Relaxed structures: FeCoSi4

Films of FeCoSi4 were cut with (001) or (100) faces. Each has the bulk's composition, and bare surfaces. Indices refer to the conventional cell of the ordered crystal (C2/m). On the cubic axes of the simpler crystal in which Fe and Co aren't told apart, (001) is of the type {311} and (100) is of the type {111}. The in-plane lattice was held at the bulk's, and all atoms relaxed.

The (100) surface of FeCoSi4 (C2/m), 12.3 Å film, relaxed in PBEsol (VASP) (doubtful):
24
Lattice="3.7592 0 0 0 6.5408 0 0 0 23.7674" pbc="T T F"
Si 0 2.201 6.683
Si 1.88 5.462 6.675
Fe 0 0.015 7.273
Co 1.88 3.292 7.329
Si 1.88 1.104 8.06
Si 0 4.39 8.087
Si 0 0.024 9.577
Si 1.88 3.314 9.611
Co 1.88 1.142 10.351
Fe 0 4.397 10.397
Si 0 2.205 11.094
Si 1.88 5.51 11.063
Si 1.88 1.063 12.673
Si 0 4.3 12.705
Co 0 2.126 13.417
Fe 1.88 5.412 13.371
Si 1.88 3.244 14.19
Si 0 6.495 14.157
Si 0 2.165 15.707
Si 1.88 5.419 15.68
Co 0 6.517 16.439
Fe 1.88 3.254 16.494
Si 1.88 1.068 17.085
Si 0 4.347 17.093
